Relaxed structures: Sc5In3N8

One point defect at a time was put into Sc5In3N8: In-on-Sc antisite (site 2 of 4); N interstitial. The perfect cell has 48 atoms. Its lattice was held, and the atoms relaxed.

Sc5In3N8 (Fmm2), relaxed in HSE06:
{"group": "Fmm2", "cell": {"a": 6.445, "b": 9.096, "c": 12.832}, "sites": [["In", "4a", 0, 0, 0.3722], ["In", "8b", 0.25, 0.25, 0.0017], ["N", "8c", 0, 0.2447, 0.8716], ["N", "8c", 0, 0.249, 0.1313], ["N", "8d", 0.244, 0, 0.7457], ["N", "8d", 0.2466, 0, 0.0012], ["Sc", "4a", 0, 0, 0.1254], ["Sc", "4a", 0, 0, 0.6255], ["Sc", "4a", 0, 0, 0.8745], ["Sc", "8b", 0.25, 0.25, 0.2498]]}

Sc5In3N8 (Fmm2), relaxed in PBEsol:
{"group": "Fmm2", "cell": {"a": 6.436, "b": 9.072, "c": 12.806}, "sites": [["In", "4a", 0, 0, 0.3715], ["In", "8b", 0.25, 0.25, 0.0021], ["N", "8c", 0, 0.2438, 0.8711], ["N", "8c", 0, 0.2486, 0.1325], ["N", "8d", 0.2429, 0, 0.7447], ["N", "8d", 0.2461, 0, 0.0012], ["Sc", "4a", 0, 0, 0.1255], ["Sc", "4a", 0, 0, 0.6258], ["Sc", "4a", 0, 0, 0.8744], ["Sc", "8b", 0.25, 0.25, 0.2498]]}

Sc5In3N8 (Fmm2), relaxed in r2SCAN+D3(BJ)-ATM:
{"group": "Fmm2", "cell": {"a": 6.448, "b": 9.096, "c": 12.837}, "sites": [["In", "4a", 0, 0, 0.3721], ["In", "8b", 0.25, 0.25, 0.0017], ["N", "8c", 0, 0.2447, 0.8716], ["N", "8c", 0, 0.2489, 0.1315], ["N", "8d", 0.2438, 0, 0.7455], ["N", "8d", 0.2466, 0, 0.0011], ["Sc", "4a", 0, 0, 0.1253], ["Sc", "4a", 0, 0, 0.6257], ["Sc", "4a", 0, 0, 0.8745], ["Sc", "8b", 0.25, 0.25, 0.2498]]}

A neutral In-on-Sc antisite (site 2 of 4) in Sc5In3N8 (Fmm2), 48-atom cell, relaxed in HSE06:
48
Lattice="0 4.5478 -6.4159 0 4.5478 6.4159 9.6675 4.5478 0" pbc="T T T"
In 4.834 6.822 -6.412
Sc 0 4.548 -4.808
N 3.192 6.827 -4.78
N 6.476 6.816 -4.78
N 1.656 4.555 -3.261
N 8.011 9.089 -3.261
Sc 1.607 6.824 -3.213
In 4.834 6.822 -3.215
Sc 8.061 6.819 -3.213
N 0 2.226 -1.652
N 0 6.869 -1.652
In 0 4.548 -1.643
Sc 3.226 4.549 -1.608
In 6.455 4.54 -1.628
N 3.205 6.794 -1.615
N 6.463 6.849 -1.615
In 3.212 9.103 -1.628
Sc 6.442 9.095 -1.608
In 1.6 2.277 0.008
N 4.809 4.548 0.021
N 8.085 4.548 0.019
N 1.631 4.552 0.014
In 1.603 6.823 0.032
In 4.834 6.822 0.033
In 8.064 6.82 0.032
N 1.582 9.096 0.019
N 4.858 9.096 0.021
N 8.037 9.092 0.014
In 8.068 11.366 0.008
Sc 0 4.548 1.61
Sc 3.221 4.549 1.608
Sc 6.447 4.547 1.607
Sc 3.221 9.096 1.607
Sc 6.447 9.094 1.608
N 0.001 6.831 1.689
N 3.216 6.814 1.683
N 6.452 6.829 1.683
N 9.666 6.812 1.689
N 1.573 4.546 3.152
N 4.865 4.598 3.163
Sc 1.616 6.822 3.205
Sc 4.834 6.822 3.207
Sc 8.051 6.821 3.205
N 4.802 9.045 3.163
N 8.094 9.098 3.152
Sc 0 4.548 4.805
N 6.452 6.771 4.767
N 3.215 6.872 4.767

A neutral In-on-Sc antisite (site 2 of 4) in Sc5In3N8 (Fmm2), 48-atom cell, relaxed in PBEsol:
48
Lattice="0 4.5358 -6.4031 0 4.5358 6.4031 9.6533 4.5358 0" pbc="T T T"
In 4.827 6.804 -6.396
Sc 0 4.536 -4.797
N 3.181 6.811 -4.763
N 6.472 6.796 -4.763
N 1.661 4.543 -3.266
N 7.992 9.064 -3.266
Sc 1.604 6.807 -3.21
In 4.827 6.804 -3.209
Sc 8.049 6.8 -3.21
N 9.652 6.748 -1.655
N 0.001 6.86 -1.655
In 0 4.536 -1.648
Sc 3.221 4.536 -1.606
In 6.449 4.526 -1.63
N 3.197 6.773 -1.612
N 6.457 6.835 -1.612
In 3.205 9.082 -1.63
Sc 6.432 9.071 -1.606
In 1.595 2.272 0.011
N 1.632 4.541 0.014
N 4.798 4.536 0.023
N 8.078 4.535 0.021
In 1.599 6.806 0.039
In 4.827 6.804 0.039
In 8.054 6.802 0.039
N 1.575 9.072 0.021
N 4.856 9.071 0.023
N 8.021 9.067 0.014
In 8.058 11.336 0.011
Sc 0 4.536 1.611
Sc 3.215 4.539 1.605
Sc 6.438 4.536 1.606
Sc 3.215 9.071 1.606
Sc 6.438 9.069 1.605
N -0.001 2.256 1.702
N 0.001 6.816 1.702
N 3.209 6.794 1.696
N 6.444 6.814 1.696
N 1.563 4.534 3.133
N 4.864 4.595 3.146
N 4.789 9.013 3.146
N 8.09 9.073 3.133
Sc 1.614 6.804 3.197
Sc 4.827 6.804 3.2
Sc 8.039 6.803 3.197
Sc 0 4.536 4.793
N 6.444 6.744 4.752
N 3.209 6.864 4.752

A neutral In-on-Sc antisite (site 2 of 4) in Sc5In3N8 (Fmm2), 48-atom cell, relaxed in r2SCAN:
48
Lattice="0 4.5593 -6.4349 0 4.5593 6.4349 9.6961 4.5593 0" pbc="T T T"
In 4.848 6.839 -6.43
Sc 0 4.559 -4.823
N 3.2 6.845 -4.792
N 6.496 6.833 -4.792
N 1.662 4.566 -3.273
N 8.034 9.112 -3.273
Sc 1.611 6.842 -3.225
In 4.848 6.839 -3.224
Sc 8.085 6.836 -3.225
N -0.001 2.231 -1.657
N 0.001 6.887 -1.657
In 0 4.559 -1.648
Sc 3.235 4.559 -1.613
In 6.475 4.551 -1.633
N 3.214 6.812 -1.619
N 6.482 6.866 -1.619
In 3.221 9.127 -1.633
Sc 6.461 9.119 -1.613
In 1.605 2.283 0.009
N 1.637 4.563 0.013
N 4.823 4.559 0.021
N 8.11 4.559 0.019
In 1.608 6.841 0.032
In 4.848 6.839 0.033
In 8.088 6.837 0.032
N 1.586 9.119 0.019
N 4.874 9.119 0.021
N 8.059 9.115 0.013
In 8.092 11.395 0.009
Sc 0 4.559 1.618
Sc 3.23 4.561 1.611
Sc 6.466 4.559 1.615
Sc 3.23 9.119 1.615
Sc 6.466 9.117 1.611
N -0.001 2.27 1.696
N 0.001 6.849 1.696
N 3.225 6.831 1.691
N 6.471 6.847 1.691
N 1.576 4.558 3.159
N 4.881 4.611 3.171
Sc 1.621 6.84 3.213
Sc 4.848 6.839 3.215
Sc 8.075 6.838 3.213
N 4.815 9.067 3.171
N 8.12 9.12 3.159
Sc 0 4.559 4.818
N 6.472 6.787 4.781
N 3.224 6.891 4.781

A neutral In-on-Sc antisite (site 2 of 4) in Sc5In3N8 (Fmm2), 48-atom cell, relaxed in r2SCAN+D3(BJ)-ATM:
48
Lattice="0 4.5481 -6.4187 0 4.5481 6.4187 9.6727 4.5481 0" pbc="T T T"
In 4.836 6.822 -6.414
Sc 0 4.548 -4.811
N 3.193 6.828 -4.781
N 6.48 6.816 -4.781
N 1.658 4.555 -3.264
N 8.014 9.089 -3.264
Sc 1.608 6.825 -3.216
In 4.836 6.822 -3.216
Sc 8.065 6.819 -3.216
N -0.001 2.226 -1.652
N 0.001 6.87 -1.652
In 0 4.548 -1.645
Sc 3.227 4.548 -1.609
In 6.459 4.539 -1.629
N 3.206 6.795 -1.615
N 6.466 6.849 -1.615
In 3.213 9.105 -1.629
Sc 6.445 9.096 -1.609
In 1.6 2.277 0.009
N 4.811 4.548 0.021
N 8.09 4.548 0.019
N 1.633 4.552 0.013
In 1.604 6.824 0.033
In 4.836 6.822 0.034
In 8.069 6.821 0.033
N 1.583 9.096 0.019
N 4.862 9.096 0.021
N 8.04 9.092 0.013
In 8.072 11.367 0.009
Sc 0 4.548 1.613
Sc 6.451 4.548 1.61
Sc 3.222 4.55 1.607
Sc 3.222 9.096 1.61
Sc 6.451 9.094 1.607
N -0.001 2.264 1.692
N 0.001 6.832 1.692
N 3.217 6.814 1.686
N 6.456 6.83 1.686
N 1.572 4.546 3.151
N 4.869 4.6 3.163
Sc 1.617 6.823 3.206
Sc 4.836 6.822 3.208
Sc 8.056 6.821 3.206
N 4.804 9.045 3.163
N 8.1 9.098 3.151
Sc 0 4.548 4.806
N 6.456 6.771 4.769
N 3.216 6.874 4.769

A neutral N interstitial in Sc5In3N8 (Fmm2), 48-atom cell, spin-polarized, relaxed in HSE06:
49
Lattice="0 4.5478 -6.4159 0 4.5478 6.4159 9.6675 4.5478 0" pbc="T T T"
N 3.166 6.818 -4.761
N 6.445 6.819 -4.801
Sc 9.595 9.096 -4.82
N 1.631 4.548 -3.286
Sc 4.795 6.704 -3.257
Sc 8.008 6.807 -3.256
N 7.981 9.096 -3.303
Sc 1.588 6.8 -3.235
N 4.762 4.548 -2.586
N 3.145 6.789 -1.658
N 9.627 6.774 -1.679
N 6.434 6.855 -1.689
In 3.203 9.096 -1.709
Sc 6.368 9.096 -1.712
In 9.6 9.096 -1.697
N 9.627 11.417 -1.679
Sc 3.039 4.548 -1.473
In 6.603 4.548 -1.518
N 4.82 9.096 -0.121
N 8.048 9.096 -0.065
In 1.553 2.273 -0.003
In 4.801 2.286 -0.031
N 1.562 4.548 0.041
N 8.1 4.548 0.018
In 1.553 6.823 -0.003
In 4.801 6.81 -0.031
In 8.054 6.832 -0.012
N 1.522 9.096 -0.036
In 8.054 11.359 -0.012
N 4.757 4.548 0.101
Sc 3.081 9.096 1.411
Sc 6.532 9.096 1.393
Sc 0.006 4.548 1.606
Sc 3.225 4.548 1.636
Sc 6.375 4.548 1.598
N 6.445 6.824 1.615
N 3.166 6.825 1.655
N 9.638 6.812 1.658
N 9.638 11.379 1.658
N 4.83 9.096 2.539
N 1.531 4.548 3.138
N 4.841 4.548 3.126
N 8.047 9.096 3.106
Sc 1.588 6.843 3.18
Sc 8.008 6.836 3.16
Sc 4.795 6.939 3.159
N 6.434 6.789 4.727
Sc 0.012 4.548 4.761
N 3.145 6.854 4.757

A neutral N interstitial in Sc5In3N8 (Fmm2), 48-atom cell, spin-polarized, relaxed in PBEsol:
49
Lattice="0 4.5358 -6.4031 0 4.5358 6.4031 9.6533 4.5358 0" pbc="T T T"
N 6.432 6.8 -4.777
Sc 9.58 9.072 -4.808
N 3.16 6.804 -4.738
N 1.638 4.536 -3.292
Sc 4.786 6.694 -3.254
Sc 7.995 6.79 -3.252
N 7.962 9.072 -3.307
Sc 1.585 6.784 -3.233
N 4.773 4.536 -2.56
N 9.612 6.749 -1.68
N 3.141 6.765 -1.665
N 6.427 6.849 -1.692
In 3.196 9.072 -1.711
Sc 6.359 9.072 -1.715
In 9.587 9.072 -1.704
N 9.612 11.394 -1.68
Sc 3.024 4.536 -1.482
In 6.614 4.536 -1.522
N 4.815 9.072 -0.116
N 8.035 9.072 -0.066
In 1.551 2.267 0
In 4.793 2.283 -0.032
N 1.562 4.536 0.046
N 8.098 4.536 0.024
In 1.551 6.805 0
In 4.793 6.789 -0.032
In 8.044 6.817 -0.005
N 1.515 9.072 -0.038
In 8.044 11.326 -0.005
N 4.742 4.536 0.107
Sc 3.077 9.072 1.411
Sc 6.514 9.072 1.389
Sc 0.003 4.536 1.61
Sc 3.218 4.536 1.632
Sc 6.362 4.536 1.592
N 6.432 6.808 1.627
N 3.16 6.803 1.666
N 9.624 6.791 1.67
N 9.624 11.352 1.67
N 4.815 9.072 2.544
N 1.519 4.536 3.124
N 4.84 4.536 3.112
Sc 4.786 6.914 3.149
N 8.043 9.072 3.086
Sc 1.585 6.823 3.17
Sc 7.995 6.817 3.151
Sc 0.012 4.536 4.747
N 3.141 6.842 4.738
N 6.427 6.758 4.711

A neutral N interstitial in Sc5In3N8 (Fmm2), 48-atom cell, spin-polarized, relaxed in r2SCAN:
49
Lattice="0 4.5593 -6.4349 0 4.5593 6.4349 9.6961 4.5593 0" pbc="T T T"
N 3.174 6.838 -4.774
N 6.463 6.837 -4.812
Sc 9.621 9.119 -4.834
N 1.638 4.559 -3.299
Sc 4.809 6.724 -3.268
Sc 8.031 6.824 -3.266
N 8.004 9.119 -3.314
Sc 1.593 6.818 -3.248
N 4.785 4.559 -2.586
N 3.155 6.806 -1.666
N 9.656 6.791 -1.683
N 6.454 6.874 -1.693
In 3.211 9.119 -1.714
Sc 6.387 9.119 -1.719
In 9.629 9.119 -1.703
N 9.656 11.446 -1.683
Sc 3.044 4.559 -1.484
In 6.626 4.559 -1.522
N 4.835 9.119 -0.123
N 8.071 9.119 -0.065
In 1.558 2.279 -0.003
In 4.815 2.291 -0.032
N 1.567 4.559 0.04
N 8.126 4.559 0.019
In 1.558 6.84 -0.003
In 4.815 6.827 -0.032
In 8.078 6.85 -0.011
N 1.527 9.119 -0.038
In 8.078 11.387 -0.011
N 4.771 4.559 0.104
Sc 3.088 9.119 1.419
Sc 6.55 9.119 1.397
Sc 0.006 4.559 1.616
Sc 3.236 4.559 1.639
Sc 6.392 4.559 1.605
N 6.463 6.842 1.623
N 3.174 6.84 1.661
N 9.667 6.829 1.665
N 9.667 11.409 1.665
N 4.841 9.119 2.549
N 1.532 4.559 3.146
N 4.856 4.559 3.134
N 8.072 9.119 3.113
Sc 1.593 6.86 3.187
Sc 8.031 6.854 3.168
Sc 4.809 6.954 3.167
N 6.454 6.804 4.742
Sc 0.011 4.559 4.773
N 3.155 6.872 4.769

A neutral N interstitial in Sc5In3N8 (Fmm2), 48-atom cell, spin-polarized, relaxed in r2SCAN+D3(BJ)-ATM:
49
Lattice="0 4.5481 -6.4187 0 4.5481 6.4187 9.6727 4.5481 0" pbc="T T T"
N 3.167 6.821 -4.762
N 6.447 6.82 -4.799
Sc 9.6 9.096 -4.821
N 1.635 4.548 -3.291
Sc 4.797 6.709 -3.259
Sc 8.012 6.808 -3.258
N 7.985 9.096 -3.306
Sc 1.589 6.803 -3.239
N 4.771 4.548 -2.579
N 3.147 6.79 -1.661
N 9.633 6.774 -1.679
N 6.438 6.857 -1.688
In 3.203 9.096 -1.71
Sc 6.372 9.096 -1.713
In 9.607 9.096 -1.7
N 9.633 11.418 -1.679
Sc 3.037 4.548 -1.481
In 6.609 4.548 -1.519
N 4.823 9.096 -0.122
N 8.053 9.096 -0.066
In 1.554 2.273 -0.003
In 4.803 2.285 -0.031
N 1.562 4.548 0.04
N 8.108 4.548 0.019
In 1.554 6.823 -0.003
In 4.803 6.811 -0.031
In 8.059 6.833 -0.011
N 1.522 9.096 -0.039
In 8.059 11.359 -0.011
N 4.76 4.548 0.102
Sc 3.081 9.096 1.416
Sc 6.534 9.096 1.395
Sc 0.005 4.548 1.61
Sc 3.227 4.548 1.634
Sc 6.378 4.548 1.6
N 6.447 6.824 1.619
N 3.167 6.823 1.657
N 9.643 6.812 1.661
N 9.643 11.38 1.661
N 4.83 9.096 2.541
N 1.529 4.548 3.138
N 4.845 4.548 3.126
N 8.052 9.096 3.105
Sc 1.589 6.842 3.18
Sc 8.012 6.836 3.161
Sc 4.797 6.935 3.16
N 6.438 6.787 4.73
Sc 0.009 4.548 4.761
N 3.147 6.854 4.757
